Relaxed structures: MgPdGa

One point defect at a time was put into MgPdGa: Mg vacancy; Mg-on-Ga antisite; Pd-on-Ga antisite. The perfect cell has 27 atoms. Its lattice was held, and the atoms relaxed.

A neutral Mg vacancy in MgPdGa (I4mm), 27-atom cell, relaxed in r2SCAN (VASP):
{"group": "I4mm", "cell": {"a": 9.806, "c": 8.898}, "sites": [["Ga", "2a", 0, 0, 0.0557], ["Ga", "8c", 0.1663, 0.1663, 0.8384], ["Ga", "8d", 0, 0.3252, 0.3171], ["Mg", "8c", 0.1592, 0.1592, 0.5078], ["Mg", "8d", 0, 0.342, 0.0082], ["Pd", "2a", 0, 0, 0.7047], ["Pd", "8c", 0.1728, 0.1728, 0.1665], ["Pd", "8d", 0, 0.3271, 0.6906]]}

A neutral Mg vacancy in MgPdGa (I4mm), 27-atom cell, relaxed in PBEsol (VASP):
{"group": "I4mm", "cell": {"a": 9.773, "c": 8.884}, "sites": [["Ga", "2a", 0, 0, 0.0711], ["Ga", "8c", 0.1645, 0.1645, 0.8394], ["Ga", "8d", 0, 0.3261, 0.3152], ["Mg", "8c", 0.1581, 0.1581, 0.5053], ["Mg", "8d", 0, 0.3424, 0.0079], ["Pd", "2a", 0, 0, 0.702], ["Pd", "8c", 0.1756, 0.1756, 0.1673], ["Pd", "8d", 0, 0.3261, 0.6903]]}

A neutral Mg-on-Ga antisite in MgPdGa (I4mm), 27-atom cell, relaxed in r2SCAN (VASP):
{"group": "I4mm", "cell": {"a": 9.806, "c": 8.898}, "sites": [["Ga", "8c", 0.168, 0.168, 0.8212], ["Ga", "8d", 0, 0.3239, 0.3122], ["Mg", "2a", 0, 0, 0.3081], ["Mg", "2a", 0, 0, 0.9948], ["Mg", "8c", 0.166, 0.166, 0.5049], ["Mg", "8d", 0, 0.3389, 0.9968], ["Pd", "2a", 0, 0, 0.6752], ["Pd", "8c", 0.1712, 0.1712, 0.1614], ["Pd", "8d", 0, 0.3349, 0.6775]]}

A neutral Mg-on-Ga antisite in MgPdGa (I4mm), 27-atom cell, relaxed in PBEsol (VASP):
{"group": "I4mm", "cell": {"a": 9.773, "c": 8.884}, "sites": [["Ga", "8c", 0.1676, 0.1676, 0.8204], ["Ga", "8d", 0, 0.3247, 0.3115], ["Mg", "2a", 0, 0, 0.3083], ["Mg", "2a", 0, 0, 0.9961], ["Mg", "8c", 0.1661, 0.1661, 0.5044], ["Mg", "8d", 0, 0.3388, 0.997], ["Pd", "2a", 0, 0, 0.6757], ["Pd", "8c", 0.1714, 0.1714, 0.1624], ["Pd", "8d", 0, 0.3347, 0.6777]]}

A neutral Pd-on-Ga antisite in MgPdGa (I4mm), 27-atom cell, relaxed in r2SCAN (VASP):
{"group": "I4mm", "cell": {"a": 9.806, "c": 8.898}, "sites": [["Ga", "8c", 0.1676, 0.1676, 0.8289], ["Ga", "8d", 0, 0.3122, 0.3019], ["Mg", "2a", 0, 0, 0.0253], ["Mg", "8c", 0.1563, 0.1563, 0.5018], ["Mg", "8d", 0, 0.3451, 0.9924], ["Pd", "2a", 0, 0, 0.3259], ["Pd", "2a", 0, 0, 0.6963], ["Pd", "8c", 0.1827, 0.1827, 0.1505], ["Pd", "8d", 0, 0.336, 0.6811]]}

A neutral Pd-on-Ga antisite in MgPdGa (I4mm), 27-atom cell, relaxed in PBEsol (VASP):
{"group": "I4mm", "cell": {"a": 9.773, "c": 8.884}, "sites": [["Ga", "8c", 0.1674, 0.1674, 0.8285], ["Ga", "8d", 0, 0.3129, 0.3015], ["Mg", "2a", 0, 0, 0.0253], ["Mg", "8c", 0.1561, 0.1561, 0.5014], ["Mg", "8d", 0, 0.3451, 0.9927], ["Pd", "2a", 0, 0, 0.3237], ["Pd", "2a", 0, 0, 0.6963], ["Pd", "8c", 0.1826, 0.1826, 0.1516], ["Pd", "8d", 0, 0.3357, 0.6814]]}
